Relaxed structures: Ru3Ir2Ag

In Ru3Ir2Ag, every Ir atom was replaced by Cu or Rh. Each began in the structure of Ru3Ir2Ag, and the atoms and the lattice relaxed within its symmetry.

Ru3Ir2Ag (P3m1), relaxed in PBEsol (our DFT code):
{"group": "P3m1", "cell": {"a": 2.695, "c": 13.434}, "sites": [["Ag", "1a", 0, 0, 0.4992], ["Ir", "1b", "1/3", "2/3", 0.1641], ["Ir", "1b", "1/3", "2/3", 0.6787], ["Ru", "1a", 0, 0, 0.9976], ["Ru", "1c", "2/3", "1/3", 0.3221], ["Ru", "1c", "2/3", "1/3", 0.8384]]}

Ru3Ir2Ag (P3m1), relaxed in r2SCAN+rVV10 (our DFT code):
{"group": "P3m1", "cell": {"a": 2.698, "c": 13.481}, "sites": [["Ag", "1a", 0, 0, 0.4992], ["Ir", "1b", "1/3", "2/3", 0.1639], ["Ir", "1b", "1/3", "2/3", 0.6792], ["Ru", "1a", 0, 0, 0.9975], ["Ru", "1c", "2/3", "1/3", 0.3215], ["Ru", "1c", "2/3", "1/3", 0.8387]]}

Ru3Ir2Ag (P3m1), relaxed in optB88-vdW (SIESTA):
{"group": "P3m1", "cell": {"a": 2.735, "c": 13.635}, "sites": [["Ag", "1a", 0, 0, 0.4995], ["Ir", "1b", "1/3", "2/3", 0.1637], ["Ir", "1b", "1/3", "2/3", 0.6791], ["Ru", "1a", 0, 0, 0.9975], ["Ru", "1c", "2/3", "1/3", 0.3216], ["Ru", "1c", "2/3", "1/3", 0.8386]]}

Ru3Cu2Ag (P3m1), spin-polarized, relaxed in PBEsol (our DFT code):
{"group": "P3m1", "cell": {"a": 2.666, "c": 13.07}, "sites": [["Ag", "1a", 0, 0, 0.5049], ["Cu", "1b", "1/3", "2/3", 0.1622], ["Cu", "1b", "1/3", "2/3", 0.675], ["Ru", "1a", 0, 0, 0.9964], ["Ru", "1c", "2/3", "1/3", 0.3218], ["Ru", "1c", "2/3", "1/3", 0.8396]]}

Ru3Cu2Ag (P3m1), spin-polarized, relaxed in r2SCAN+rVV10 (our DFT code):
{"group": "P3m1", "cell": {"a": 2.675, "c": 13.116}, "sites": [["Ag", "1a", 0, 0, 0.506], ["Cu", "1b", "1/3", "2/3", 0.1611], ["Cu", "1b", "1/3", "2/3", 0.6756], ["Ru", "1a", 0, 0, 0.9961], ["Ru", "1c", "2/3", "1/3", 0.3215], ["Ru", "1c", "2/3", "1/3", 0.8396]]}

Ru3Rh2Ag (P3m1), relaxed in PBEsol (our DFT code):
{"group": "P3m1", "cell": {"a": 2.684, "c": 13.367}, "sites": [["Ag", "1a", 0, 0, 0.5004], ["Rh", "1b", "1/3", "2/3", 0.1641], ["Rh", "1b", "1/3", "2/3", 0.6781], ["Ru", "1a", 0, 0, 0.9968], ["Ru", "1c", "2/3", "1/3", 0.3219], ["Ru", "1c", "2/3", "1/3", 0.8387]]}

Ru3Rh2Ag (P3m1), relaxed in r2SCAN+rVV10 (our DFT code):
{"group": "P3m1", "cell": {"a": 2.689, "c": 13.414}, "sites": [["Ag", "1a", 0, 0, 0.5005], ["Rh", "1b", "1/3", "2/3", 0.164], ["Rh", "1b", "1/3", "2/3", 0.6785], ["Ru", "1a", 0, 0, 0.9966], ["Ru", "1c", "2/3", "1/3", 0.3213], ["Ru", "1c", "2/3", "1/3", 0.8391]]}

Ru3Rh2Ag (P3m1), relaxed in optB88-vdW (SIESTA):
{"group": "P3m1", "cell": {"a": 2.727, "c": 13.6}, "sites": [["Ag", "1a", 0, 0, 0.5005], ["Rh", "1b", "1/3", "2/3", 0.1638], ["Rh", "1b", "1/3", "2/3", 0.6785], ["Ru", "1a", 0, 0, 0.9966], ["Ru", "1c", "2/3", "1/3", 0.3214], ["Ru", "1c", "2/3", "1/3", 0.8392]]}

Ru3Cu2Ag (P3m1), held on the lattice of Ru3Ir2Ag, spin-polarized, relaxed in r2SCAN (our DFT code):
{"group": "P3m1", "cell": {"a": 2.706, "c": 13.539}, "sites": [["Ag", "1a", 0, 0, 0.5054], ["Cu", "1b", "1/3", "2/3", 0.1596], ["Cu", "1b", "1/3", "2/3", 0.6787], ["Ru", "1a", 0, 0, 0.9945], ["Ru", "1c", "2/3", "1/3", 0.3192], ["Ru", "1c", "2/3", "1/3", 0.8425]]}

Ru3Cu2Ag (P3m1), held on the lattice of Ru3Ir2Ag, spin-polarized, relaxed in PBEsol (our DFT code):
{"group": "P3m1", "cell": {"a": 2.695, "c": 13.434}, "sites": [["Ag", "1a", 0, 0, 0.5041], ["Cu", "1b", "1/3", "2/3", 0.1613], ["Cu", "1b", "1/3", "2/3", 0.6774], ["Ru", "1a", 0, 0, 0.9951], ["Ru", "1c", "2/3", "1/3", 0.3199], ["Ru", "1c", "2/3", "1/3", 0.8422]]}

Ru3Cu2Ag (P3m1), held on the lattice of Ru3Ir2Ag, spin-polarized, relaxed in r2SCAN+rVV10 (our DFT code):
{"group": "P3m1", "cell": {"a": 2.698, "c": 13.48}, "sites": [["Ag", "1a", 0, 0, 0.5055], ["Cu", "1b", "1/3", "2/3", 0.1599], ["Cu", "1b", "1/3", "2/3", 0.6781], ["Ru", "1a", 0, 0, 0.9947], ["Ru", "1c", "2/3", "1/3", 0.3197], ["Ru", "1c", "2/3", "1/3", 0.842]]}
